Relaxed structures: NaBr

In NaBr, a fraction x of the Na atoms was replaced by Li. Every composition used one cell of 8 atoms with 4 of these sites, and the atoms and the lattice relaxed.

Na3LiBr4 (Pm-3m), unstable to distortion according to a learned potential, relaxed in LDA (Quantum ESPRESSO):
{"group": "Pm-3m", "cell": {"a": 5.696}, "sites": [["Br", "1b", 0.5, 0.5, 0.5], ["Br", "3d", 0, 0, 0.5], ["Li", "1a", 0, 0, 0], ["Na", "3c", 0, 0.5, 0.5]]}

Na3LiBr4 (Pm-3m), unstable to distortion according to a learned potential, relaxed in r2SCAN (GPAW):
{"group": "Pm-3m", "cell": {"a": 5.86}, "sites": [["Br", "1b", 0.5, 0.5, 0.5], ["Br", "3d", 0, 0, 0.5], ["Li", "1a", 0, 0, 0], ["Na", "3c", 0, 0.5, 0.5]]}

NaLiBr2 (P4/mmm), relaxed in PBEsol (VASP):
{"group": "P4/mmm", "cell": {"a": 4.035, "c": 5.704}, "sites": [["Br", "1b", 0, 0, 0.5], ["Br", "1c", 0.5, 0.5, 0], ["Li", "1a", 0, 0, 0], ["Na", "1d", 0.5, 0.5, 0.5]]}

NaLiBr2 (P4/mmm), relaxed in LDA (Quantum ESPRESSO):
{"group": "P4/mmm", "cell": {"a": 3.951, "c": 5.585}, "sites": [["Br", "1b", 0, 0, 0.5], ["Br", "1c", 0.5, 0.5, 0], ["Li", "1a", 0, 0, 0], ["Na", "1d", 0.5, 0.5, 0.5]]}

NaLiBr2 (P4/mmm), relaxed in r2SCAN (GPAW):
{"group": "P4/mmm", "cell": {"a": 4.071, "c": 5.755}, "sites": [["Br", "1b", 0, 0, 0.5], ["Br", "1c", 0.5, 0.5, 0], ["Li", "1a", 0, 0, 0], ["Na", "1d", 0.5, 0.5, 0.5]]}

NaLi3Br4 (Pm-3m), relaxed in LDA (Quantum ESPRESSO):
{"group": "Pm-3m", "cell": {"a": 5.46}, "sites": [["Br", "1a", 0, 0, 0], ["Br", "3c", 0, 0.5, 0.5], ["Li", "3d", 0, 0, 0.5], ["Na", "1b", 0.5, 0.5, 0.5]]}

NaLi3Br4 (Pm-3m), relaxed in r2SCAN (GPAW):
{"group": "Pm-3m", "cell": {"a": 5.637}, "sites": [["Br", "1a", 0, 0, 0], ["Br", "3c", 0, 0.5, 0.5], ["Li", "3d", 0, 0, 0.5], ["Na", "1b", 0.5, 0.5, 0.5]]}
